Relaxed structures: Ag2ZnC4N4S4

A uniaxial stress strained Ag2ZnC4N4S4 along [100]. Positive strain is tensile. The atoms and the rest of the lattice relaxed, so that the only stress is the imposed one.

Ag2ZnC4N4S4 (C2/c), relaxed in PBEsol (VASP):
{"group": "C2/c", "cell": {"a": 19.472, "b": 7.781, "c": 7.977, "beta": 95.11}, "sites": [["Ag", "8f", 0.2011, 0.0879, 0.2625], ["C", "8f", 0.0813, 0.0688, 0.9628], ["C", "8f", 0.1305, 0.4634, 0.171], ["N", "8f", 0.0429, 0.1798, 0.9176], ["N", "8f", 0.0765, 0.476, 0.6904], ["S", "8f", 0.1341, 0.0859, 0.5261], ["S", "8f", 0.2052, 0.3812, 0.1344], ["Zn", "4e", 0, 0.3369, 0.75]]}

Ag2ZnC4N4S4 (C2/c), -1.5% uniaxial strain along [100], relaxed in PBEsol (VASP):
{"group": "C2/c", "cell": {"a": 19.177, "b": 7.853, "c": 8.019, "beta": 95.08}, "sites": [["Ag", "8f", 0.2004, 0.0863, 0.2641], ["C", "8f", 0.0809, 0.0692, 0.9633], ["C", "8f", 0.1311, 0.4609, 0.1708], ["N", "8f", 0.0429, 0.1809, 0.9175], ["N", "8f", 0.0768, 0.4756, 0.6896], ["S", "8f", 0.1331, 0.0862, 0.5274], ["S", "8f", 0.2063, 0.3755, 0.1355], ["Zn", "4e", 0, 0.3362, 0.75]]}

Ag2ZnC4N4S4 (C2/c), -0.75% uniaxial strain along [100], relaxed in PBEsol (VASP):
{"group": "C2/c", "cell": {"a": 19.323, "b": 7.818, "c": 7.995, "beta": 95.09}, "sites": [["Ag", "8f", 0.2008, 0.0872, 0.2635], ["C", "8f", 0.0811, 0.069, 0.9632], ["C", "8f", 0.1308, 0.4622, 0.1708], ["N", "8f", 0.0429, 0.1803, 0.9176], ["N", "8f", 0.0766, 0.4757, 0.6899], ["S", "8f", 0.1336, 0.0861, 0.527], ["S", "8f", 0.2057, 0.3783, 0.1348], ["Zn", "4e", 0, 0.3364, 0.75]]}

Ag2ZnC4N4S4 (C2/c), +0.75% uniaxial strain along [100], relaxed in PBEsol (VASP):
{"group": "C2/c", "cell": {"a": 19.616, "b": 7.742, "c": 7.961, "beta": 95.17}, "sites": [["Ag", "8f", 0.2015, 0.0874, 0.2602], ["C", "8f", 0.0814, 0.0687, 0.9617], ["C", "8f", 0.1303, 0.4642, 0.1712], ["N", "8f", 0.0428, 0.1797, 0.9176], ["N", "8f", 0.0764, 0.4767, 0.6911], ["S", "8f", 0.1343, 0.0863, 0.5238], ["S", "8f", 0.2046, 0.3836, 0.1337], ["Zn", "4e", 0, 0.3379, 0.75]]}

Ag2ZnC4N4S4 (C2/c), +1.5% uniaxial strain along [100], relaxed in PBEsol (VASP):
{"group": "C2/c", "cell": {"a": 19.762, "b": 7.703, "c": 7.945, "beta": 95.27}, "sites": [["Ag", "8f", 0.202, 0.0889, 0.2597], ["C", "8f", 0.0819, 0.0681, 0.9614], ["C", "8f", 0.1298, 0.4658, 0.171], ["N", "8f", 0.043, 0.1786, 0.9174], ["N", "8f", 0.0761, 0.4766, 0.6911], ["S", "8f", 0.1352, 0.0863, 0.5233], ["S", "8f", 0.2039, 0.3869, 0.1328], ["Zn", "4e", 0, 0.3378, 0.75]]}

Ag2ZnC4N4S4 (C2/c), +1.5% uniaxial strain along [100], other dimensions held, relaxed in PBEsol (VASP):
{"group": "C2/c", "cell": {"a": 19.765, "b": 7.781, "c": 7.979, "beta": 95.21}, "sites": [["Ag", "8f", 0.2017, 0.0909, 0.2599], ["C", "8f", 0.0821, 0.0703, 0.9609], ["C", "8f", 0.1299, 0.4673, 0.1729], ["N", "8f", 0.0431, 0.1792, 0.9165], ["N", "8f", 0.0761, 0.4743, 0.691], ["S", "8f", 0.1354, 0.082, 0.5234], ["S", "8f", 0.2041, 0.3878, 0.1377], ["Zn", "4e", 0, 0.3369, 0.75]]}
